Monoclinic Cu3Ag4AuAl from first principles

Cu3Ag4AuAl was modelled from Ag8Al (I4/mmm) by replacing 50% of the Ag by Au in an ordered pattern, then replacing 75% of the Au by Cu in an ordered pattern.

Method
Our DFT code relaxed the cell in r2SCAN, with our DFT code's soft PAW datasets, plane waves to 500 eV, Gaussian smearing of 0.1 eV. A copy was also relaxed with the hybrid HSE06 (our DFT code) and PBEsol (our DFT code).

Computing times, on virtual CPUs of a shared AMD EPYC server
Method | k-points | One run
r2SCAN (our DFT code) | 8×8×8 | 4.2 min on 1 CPU
r2SCAN (VASP) | 8×8×8 | not given
PBEsol (our DFT code) | 8×8×8 | 3.2 min on 1 CPU
HSE06 (our DFT code) | 8×8×8 | 1.9 min on 16 CPUs
One run is the wall time to compute the 9-atom cell from scratch, at fixed geometry with those k-points, plus any analysis of its bands, orbitals and charges, which differs between methods.

HSE06 tends to make a metal's bands too wide and its moments too large, so a GGA is often nearer to measurement. The density of states is a broadened average over interpolated bands, and can be 20% or more from the value at the Fermi level itself.

Properties
Property | r2SCAN | HSE06 | PBEsol
Formation energy (eV/atom) | 0.002 | −0.030 | −0.025
Volume per atom (Å³) | 15.13 | 15.52 | 14.77
Density of states within 0.4 eV of E_F (states/eV per atom) | 0.28 | 0.24 | 0.30

It has no band gap in r2SCAN. It has none in HSE06 either.

Stability
At 0 K, the machine-learned potential PET-OMat-S finds no imaginary vibration in a supercell of 72 atoms. Its r2SCAN energy of mixing from Ag4Au4Al and Cu4Ag4Al in the Cm structure is −6 meV/atom.

Structure
The crystal is monoclinic (Cm). Its primitive cell in JSON:
{"lattice_angstrom": [[1.931, -5.936, 0.0276], [1.931, 5.936, -0.0276], [-1.931, -0.031, 5.9416]], "species": ["Al", "Cu", "Cu", "Cu", "Ag", "Ag", "Ag", "Ag", "Au"], "fractional": [[0.9933, 0.9967, 0.99], [0.3401, 0.3408, 0.6809], [0.3397, 0.6556, 0.9952], [0.332, 0.004, 0.336], [0.6631, 0.6625, 0.3256], [0.6713, 0.3358, 0.0071], [0.9942, 0.3315, 0.3257], [0.6757, 0.9999, 0.6757], [0.9905, 0.6733, 0.6638]]}